Relaxed structures: In2O3

Biaxial strain was applied to In2O3 in the (010) plane. Positive strain is tensile. The atoms and the rest of the lattice relaxed, so that the only stress is the imposed one.

In2O3 (Pbcn), relaxed in HSE06:
{"group": "Pbcn", "cell": {"a": 7.968, "b": 5.501, "c": 5.597}, "sites": [["In", "8d", 0.1145, 0.2475, 0.0287], ["O", "4c", 0, 0.0425, 0.75], ["O", "8d", 0.1511, 0.3905, 0.3958]]}

In2O3 (Pbcn), relaxed in PBE0-1/3:
{"group": "Pbcn", "cell": {"a": 7.934, "b": 5.477, "c": 5.573}, "sites": [["In", "8d", 0.1145, 0.2475, 0.0289], ["O", "4c", 0, 0.0427, 0.75], ["O", "8d", 0.1512, 0.3906, 0.3957]]}

In2O3 (Pbcn), -3% biaxial strain in the (010) plane, relaxed in HSE06:
{"group": "Pbcn", "cell": {"a": 7.729, "b": 5.646, "c": 5.429}, "sites": [["In", "8d", 0.1141, 0.2495, 0.0255], ["O", "4c", 0, 0.0385, 0.75], ["O", "8d", 0.1499, 0.3919, 0.3974]]}

In2O3 (Pbcn), -3% biaxial strain in the (010) plane, relaxed in PBEsol:
{"group": "Pbcn", "cell": {"a": 7.732, "b": 5.672, "c": 5.441}, "sites": [["In", "8d", 0.1146, 0.2496, 0.0249], ["O", "4c", 0, 0.0375, 0.75], ["O", "8d", 0.1492, 0.3921, 0.3971]]}

In2O3 (Pbcn), -3% biaxial strain in the (010) plane, relaxed in r2SCAN:
{"group": "Pbcn", "cell": {"a": 7.735, "b": 5.663, "c": 5.443}, "sites": [["In", "8d", 0.1143, 0.2496, 0.0254], ["O", "4c", 0, 0.0382, 0.75], ["O", "8d", 0.1496, 0.3921, 0.3972]]}

In2O3 (Pbcn), -3% biaxial strain in the (010) plane, relaxed in PBE0-1/3:
{"group": "Pbcn", "cell": {"a": 7.696, "b": 5.621, "c": 5.405}, "sites": [["In", "8d", 0.1141, 0.2496, 0.0256], ["O", "4c", 0, 0.0385, 0.75], ["O", "8d", 0.15, 0.3921, 0.3974]]}

In2O3 (Pbcn), -1.5% biaxial strain in the (010) plane, relaxed in HSE06:
{"group": "Pbcn", "cell": {"a": 7.848, "b": 5.573, "c": 5.513}, "sites": [["In", "8d", 0.1143, 0.2486, 0.0271], ["O", "4c", 0, 0.0406, 0.75], ["O", "8d", 0.1505, 0.3912, 0.3964]]}

In2O3 (Pbcn), -1.5% biaxial strain in the (010) plane, relaxed in PBEsol:
{"group": "Pbcn", "cell": {"a": 7.851, "b": 5.596, "c": 5.525}, "sites": [["In", "8d", 0.1147, 0.2487, 0.0267], ["O", "4c", 0, 0.0398, 0.75], ["O", "8d", 0.1497, 0.3909, 0.3962]]}

In2O3 (Pbcn), -1.5% biaxial strain in the (010) plane, relaxed in r2SCAN:
{"group": "Pbcn", "cell": {"a": 7.855, "b": 5.589, "c": 5.527}, "sites": [["In", "8d", 0.1144, 0.2486, 0.0272], ["O", "4c", 0, 0.0406, 0.75], ["O", "8d", 0.1502, 0.3912, 0.3962]]}

In2O3 (Pbcn), -1.5% biaxial strain in the (010) plane, relaxed in PBE0-1/3:
{"group": "Pbcn", "cell": {"a": 7.815, "b": 5.548, "c": 5.489}, "sites": [["In", "8d", 0.1143, 0.2485, 0.0273], ["O", "4c", 0, 0.0408, 0.75], ["O", "8d", 0.1506, 0.3913, 0.3964]]}

In2O3 (Pbcn), +1.5% biaxial strain in the (010) plane, relaxed in HSE06:
{"group": "Pbcn", "cell": {"a": 8.088, "b": 5.431, "c": 5.681}, "sites": [["In", "8d", 0.1147, 0.2464, 0.0302], ["O", "4c", 0, 0.0439, 0.75], ["O", "8d", 0.1519, 0.3901, 0.3956]]}

In2O3 (Pbcn), +1.5% biaxial strain in the (010) plane, relaxed in PBEsol:
{"group": "Pbcn", "cell": {"a": 8.091, "b": 5.448, "c": 5.693}, "sites": [["In", "8d", 0.1151, 0.2466, 0.0301], ["O", "4c", 0, 0.0437, 0.75], ["O", "8d", 0.151, 0.3891, 0.3955]]}

In2O3 (Pbcn), +1.5% biaxial strain in the (010) plane, relaxed in r2SCAN:
{"group": "Pbcn", "cell": {"a": 8.094, "b": 5.444, "c": 5.695}, "sites": [["In", "8d", 0.1149, 0.2464, 0.0304], ["O", "4c", 0, 0.0446, 0.75], ["O", "8d", 0.1514, 0.3897, 0.3952]]}

In2O3 (Pbcn), +1.5% biaxial strain in the (010) plane, relaxed in PBE0-1/3:
{"group": "Pbcn", "cell": {"a": 8.053, "b": 5.406, "c": 5.656}, "sites": [["In", "8d", 0.1148, 0.2463, 0.0304], ["O", "4c", 0, 0.0443, 0.75], ["O", "8d", 0.152, 0.3901, 0.3954]]}

In2O3 (Pbcn), +3% biaxial strain in the (010) plane, relaxed in HSE06:
{"group": "Pbcn", "cell": {"a": 8.207, "b": 5.362, "c": 5.765}, "sites": [["In", "8d", 0.115, 0.2451, 0.0317], ["O", "4c", 0, 0.045, 0.75], ["O", "8d", 0.1526, 0.3898, 0.396]]}

In2O3 (Pbcn), +3% biaxial strain in the (010) plane, relaxed in PBEsol:
{"group": "Pbcn", "cell": {"a": 8.21, "b": 5.376, "c": 5.777}, "sites": [["In", "8d", 0.1154, 0.2454, 0.0317], ["O", "4c", 0, 0.0452, 0.75], ["O", "8d", 0.1518, 0.3883, 0.3959]]}

In2O3 (Pbcn), +3% biaxial strain in the (010) plane, relaxed in r2SCAN:
{"group": "Pbcn", "cell": {"a": 8.214, "b": 5.373, "c": 5.779}, "sites": [["In", "8d", 0.1152, 0.2452, 0.032], ["O", "4c", 0, 0.0461, 0.75], ["O", "8d", 0.1522, 0.3891, 0.3954]]}

In2O3 (Pbcn), +3% biaxial strain in the (010) plane, relaxed in PBE0-1/3:
{"group": "Pbcn", "cell": {"a": 8.172, "b": 5.337, "c": 5.74}, "sites": [["In", "8d", 0.1151, 0.245, 0.0318], ["O", "4c", 0, 0.0454, 0.75], ["O", "8d", 0.1528, 0.3898, 0.3956]]}

In2O3 (Pbcn), +3% biaxial strain in the (010) plane, other dimensions held, relaxed in HSE06:
{"group": "Pbcn", "cell": {"a": 8.207, "b": 5.501, "c": 5.765}, "sites": [["In", "8d", 0.1137, 0.2465, 0.0292], ["O", "4c", 0, 0.0415, 0.75], ["O", "8d", 0.1521, 0.391, 0.3971]]}

In2O3 (Pbcn), +3% biaxial strain in the (010) plane, other dimensions held, relaxed in PBEsol:
{"group": "Pbcn", "cell": {"a": 8.21, "b": 5.522, "c": 5.777}, "sites": [["In", "8d", 0.114, 0.2468, 0.0291], ["O", "4c", 0, 0.0414, 0.75], ["O", "8d", 0.1513, 0.3898, 0.3968]]}

In2O3 (Pbcn), +3% biaxial strain in the (010) plane, other dimensions held, relaxed in r2SCAN:
{"group": "Pbcn", "cell": {"a": 8.214, "b": 5.516, "c": 5.779}, "sites": [["In", "8d", 0.1138, 0.2466, 0.0294], ["O", "4c", 0, 0.0423, 0.75], ["O", "8d", 0.1517, 0.3904, 0.3965]]}

In2O3 (Pbcn), +3% biaxial strain in the (010) plane, other dimensions held, relaxed in PBE0-1/3:
{"group": "Pbcn", "cell": {"a": 8.172, "b": 5.476, "c": 5.74}, "sites": [["In", "8d", 0.1138, 0.2464, 0.0293], ["O", "4c", 0, 0.0418, 0.75], ["O", "8d", 0.1522, 0.3911, 0.3968]]}
